Crystal record: HfLi3CuZn (R3m)

HfLi3CuZn was built from HfCu4Zn (F-43m) by replacing 75% of the Cu by Mn in an ordered pattern, then replacing Mn by Li.

How was it computed?
Our DFT code relaxed the cell in r2SCAN, with our DFT code's soft PAW datasets, plane waves to 500 eV, Gaussian smearing of 0.1 eV. A copy was also relaxed with the hybrid HSE06 (our DFT code), PBEsol (our DFT code) and the hybrid HSE03+SOC (our DFT code).

Computing times, on virtual CPUs of a shared AMD EPYC server
Method | k-points | One run
r2SCAN (our DFT code) | 9×9×9 | 56 s on 1 CPU
PBEsol (our DFT code) | 9×9×9 | 42 s on 1 CPU
r2SCAN (our DFT code, second run) | 9×9×9 | 37 s on 1 CPU
HSE06 (our DFT code) | 7×7×7 | 73 s on 4 CPUs
HSE03+SOC (our DFT code) | 7×7×7 | 3.8 min on 12 CPUs
RPA@r2SCAN (VASP) | n/a | not given
One run is the wall time to compute the 6-atom cell from scratch, at fixed geometry with those k-points, plus any analysis of its bands, orbitals and charges, which differs between methods. The RPA's time for a cell covers about twenty starts of its program, on the primitive cell and several k-meshes, which count as one run.

HSE06 tends to make a metal's bands too wide and its moments too large, so a GGA is often nearer to measurement. HSE03+SOC tends to make a metal's bands too wide and its moments too large, so a GGA is often nearer to measurement. HSE03 is the screened hybrid HSE with about the range that was first printed for it, which is shorter than HSE06's. The density of states is a broadened average over interpolated bands, and can be 20% or more from the value at the Fermi level itself.

Where are the atoms?
The crystal is trigonal (R3m). Its primitive cell in extended XYZ format, in Å:
6
Lattice="0.2668 3.6533 3.6533 3.6533 0.2668 3.6533 3.6533 3.6533 0.2668" pbc="T T T"
Li 4.631 2.966 4.631
Li 4.631 4.631 2.966
Li 2.966 4.631 4.631
Cu 2.794 2.794 2.794
Zn 5.721 5.721 5.721
Hf 0.084 0.084 0.084

What does the calculation predict?
Property | Method and value
Formation energy (eV/atom) | r2SCAN gives 0.101, PBEsol gives 0.089
Volume per atom (Å³) | r2SCAN gives 14.48, HSE06 gives 14.82, PBEsol gives 14.18, HSE03+SOC gives 14.86
Bulk modulus (GPa) | PBEsol gives 62
Density of states at E_F (states/eV per atom) | r2SCAN gives 0.21, HSE06 gives 0.16, PBEsol gives 0.24, HSE03+SOC gives 0.19
Shear modulus (GPa) | PBEsol gives 34
Debye temperature from elasticity (K) | PBEsol gives 315

It has no band gap in r2SCAN. It has none in HSE06 or HSE03+SOC either.

What is known of its stability?
At 0 K, r2SCAN finds no imaginary vibration at the zone centre. In r2SCAN it is unstable against its elements. The RPA's numerical error is about 5 meV per atom in a crystal with a clear gap and 15 in one without, or at times three times that, so it doesn't resolve smaller differences. In RPA@r2SCAN (VASP), at the r2SCAN geometry, this crystal's formation energy from the elements is 0.103 eV/atom.